Relaxed structures: Sc3AlO6

In Sc3AlO6, every Sc atom was replaced by Ga or Y. Each began in the structure of Sc3AlO6, and the atoms and the lattice relaxed within its symmetry.

AlGa3O6 (R3), held on the lattice of Sc3AlO6, relaxed in PBEsol:
{"group": "R3", "cell": {"a": 5.185, "c": 13.779}, "sites": [["Al", "3a", 0, 0, 0.8501], ["Ga", "3a", 0, 0, 0.1458], ["Ga", "3a", 0, 0, 0.3568], ["Ga", "3a", 0, 0, 0.6402], ["O", "9b", 0.0308, 0.3528, 0.9162], ["O", "9b", 0.0377, 0.67, 0.4195]]}
